Computed properties of BaSrCrNbO6 (F-43m)

This crystal was modelled from Ba2CrNbO6 (Fm-3m) by replacing 50% of the Ba by Sr in an ordered pattern.

Structure relaxed by HSE06 in the program VASP. Also run on that structure: PBEsol+SOC (VASP). Relaxed separately: r2SCAN (VASP).

Computing times, on virtual CPUs of a shared Intel Xeon server
Method | k-points | One run
HSE06 (VASP) | 2×2×2 | not given
r2SCAN (VASP) | 6×6×6 | not given
PBEsol+SOC (VASP) | 6×6×6 | not given
rSCAN (VASP) | 6×6×6 | not given
r2SCAN-L (VASP) | 6×6×6 | not given
DD-r2SCANH (VASP) | 3×3×3 | not given
PBEsol+DMFT (w2dynamics) | 12×12×12 | 6.4 min on 8 CPUs
One run is the wall time to compute the 10-atom cell from scratch, at fixed geometry with those k-points, plus any analysis of its bands, orbitals and charges, which differs between methods. One run of DD-r2SCANH (VASP) leaves out the run for its permittivity. Semilocal runs correct the energies, forces and stresses of HSE06 (VASP) for a coarse k-mesh, and a single run's time leaves them out. DMFT's k-points and times are for primitive cells, which can have fewer atoms, and one run covers its bands and all the iterations of its loop.

The HSE06 k-mesh is coarse, which can put its gap about 0.1 eV off. Bulk BaSrCrNbO6 was computed with parallel spins. At its relaxed geometry under PBEsol, one antiparallel start ends about 85 meV per magnetic atom lower, so the moment, gap and stability given are not the ground state's.

The crystal is cubic (F-43m). Its primitive cell in POSCAR format:
BaSrCrNbO6
1.0
4.5918 -3.2469 0
4.5918 1.6235 -2.8119
4.5918 1.6235 2.8119
O Cr Nb Sr Ba
6 1 1 1 1
Direct
0.7487 0.2513 0.2513
0.2513 0.7487 0.7487
0.2513 0.7487 0.2513
0.7487 0.2513 0.7487
0.2513 0.2513 0.7487
0.7487 0.7487 0.2513
0 0 0
0.5 0.5 0.5
0.25 0.25 0.25
0.75 0.75 0.75

Nb has 6 O at 1.98 Å; Cr has 6 O at 2.00 Å.

At 0 K, PBEsol in the program VASP finds no imaginary vibration at the zone centre, though the machine-learned potential MACE-MPA-0 finds a vibration that is very soft or unstable.

Property | HSE06 | r2SCAN | PBEsol+SOC
Band gap (eV) | 3.42 | 1.72 | 0.58
Formation energy (eV/atom) | −2.948 | −3.097 | n/a
Spin moment per atom (μB) | 0.30 | 0.30 | 0.30
Volume per atom (Å³) | 12.58 | 12.70 | n/a
Bulk modulus (GPa) | 178 | 178 | n/a
Harmonic-mean electron mass (m_e) | n/a | 0.606 | n/a

In HSE06 the valence edge is mainly Cr d and O p; the conduction edge is mainly Nb d and Cr d. Dynamical mean-field theory (PBEsol+DMFT in w2dynamics; U = 5.7 eV and J = 0.7 eV on Cr d; a static U of 8 eV on O p) describes the paramagnet at 600 K. Such results depend on U and J, and a gap is typically 0.6 eV off. The paramagnet is an insulator, whose states are 74% Cr d just below the gap and 34% just above. It has a gap of about 2.5 eV and unscreened d moments of up to 2.9 μB.